Relaxed structures: Li2GaAlO4

Biaxial strain was applied to Li2GaAlO4 in the (001) plane. Positive strain is tensile. Indices refer to the conventional cell of the ordered crystal (C2/m). The atoms and the rest of the lattice relaxed, so that the only stress is the imposed one.

Li2GaAlO4 (C2/m), -1% biaxial strain in the (001) plane, relaxed in PBE (VASP):
{"group": "C2/m", "cell": {"a": 9.698, "b": 2.856, "c": 5.038, "beta": 99.04}, "sites": [["Al", "2c", 0, 0, 0.5], ["Ga", "2b", 0, 0.5, 0], ["Li", "4i", 0.2497, 0.5, 0.744], ["O", "4i", 0.1097, 0.5, 0.3774], ["O", "4i", 0.112, 0, 0.857]]}

Li2GaAlO4 (C2/m), +2% biaxial strain in the (001) plane, other dimensions held, relaxed in PBE (VASP):
{"group": "C2/m", "cell": {"a": 9.992, "b": 2.943, "c": 5.018, "beta": 99.86}, "sites": [["Al", "2c", 0, 0, 0.5], ["Ga", "2b", 0, 0.5, 0], ["Li", "4i", 0.2488, 0.5, 0.7455], ["O", "4i", 0.1071, 0.5, 0.379], ["O", "4i", 0.1093, 0, 0.8592]]}
